Crystal record: W2NiBP2 (C2/m)

The starting structure is that of W2NiP3 (C2/m), with the P on one of its sites replaced by B.

VASP relaxed the atoms and the lattice in PBE, with PBE PAW potentials (B, P, Ni_pv, W_sv), a 520 eV cutoff, Gaussian smearing of 0.1 eV and 8×8×4 k-points along the computed cell's own vectors. The spins are collinear and spin–orbit coupling is left out, so no moment has an orbital part. An atom's moment is the part within a sphere round it, so the atoms' moments needn't add up to the cell's.

Computing times, on virtual CPUs of a shared Intel Xeon server
Method | k-points | Work | Runs | Total CPU time
PBE (VASP) | 8×8×4 | 1 cell of 12 atoms, relaxed | 7 | 7 h
A total includes any relaxation, mostly from another method's geometry, and further runs for band edges, spin states, other properties or references, whose cells and meshes can differ.

A machine-learned potential finds that the relaxed structure, once disturbed, distorts and gains about 11 meV per atom or more. The PBE formation energy is against the pure elements, each relaxed by the same method, and has no fitted corrections. In a test on known compounds, such values lay typically 0.05 eV per atom from measured enthalpies, and over 0.18 in one case of ten. It doesn't show whether the crystal is stable against other compounds.

The crystal is monoclinic (C2/m). Its 12-atom cell in JSON:
{"lattice_angstrom": [[0.0, -3.2155, 0.0], [-6.2258, 1.6078, -0.0719], [2.0864, 0.0, -7.8792]], "species": ["B", "B", "P", "P", "P", "P", "Ni", "Ni", "W", "W", "W", "W"], "fractional": [[0.6843, 0.3686, 0.1567], [0.3157, 0.6314, 0.8433], [0.3724, 0.7448, 0.4394], [0.6276, 0.2552, 0.5606], [0.0256, 0.0512, 0.8131], [0.9744, 0.9488, 0.1869], [0.0, 0.0, 0.5], [0.5, 0.0, 0.0], [0.8256, 0.6513, 0.6436], [0.1744, 0.3487, 0.3564], [0.69, 0.3801, 0.8767], [0.31, 0.6199, 0.1233]]}

Spin moments in μB, in the same order of atoms:
PBE: 0.00 0.00 0.00 0.00 0.00 0.00 0.00 0.00 0.00 0.00 0.00 0.00

Property | Method and value
Net spin moment of the 12-atom cell | PBE gives 0.00 μB
Formation energy | PBE gives −0.232 eV/atom
Volume | PBE gives 13.18 Å³ per atom

In PBE the state given has no atom with a moment of 0.1 μB or more, and no gap or one of under 0.1 eV. Its spins started with sizes of 1.5 μB on Ni. The crystal was first relaxed from a start with parallel spins, and two other patterns of signs were then tried at that geometry. Both ended with much the same moments as the first. An order that wasn't tried may lie lower. The relaxation kept the symmetry of the atoms and their starting spins. Any distortions of under 0.02 Å were then averaged out.